Relaxed structures: Li4In2GaAs

In Li4In2GaAs, a fraction x of the Ga atoms was replaced by Al. Every composition used one cell of 16 atoms with 2 of these sites, and the atoms and the lattice relaxed.

Li4In2GaAs (C2/m), relaxed in PBEsol (GPAW):
{"group": "C2/m", "cell": {"a": 7.984, "b": 4.576, "c": 8.025, "beta": 109.93}, "sites": [["As", "2a", 0, 0, 0], ["Ga", "2d", 0, 0.5, 0.5], ["In", "4i", 0.2428, 0, 0.7194], ["Li", "4i", 0.1143, 0, 0.3527], ["Li", "4i", 0.1312, 0.5, 0.8886]]}

Li4In2AlAs (C2/m), relaxed in PBEsol (GPAW):
{"group": "C2/m", "cell": {"a": 8.399, "b": 4.448, "c": 8.264, "beta": 115.12}, "sites": [["Al", "2d", 0, 0.5, 0.5], ["As", "2a", 0, 0, 0], ["In", "4i", 0.2301, 0.5, 0.2946], ["Li", "4i", 0.0645, 0, 0.3323], ["Li", "4i", 0.1492, 0.5, 0.8971]]}
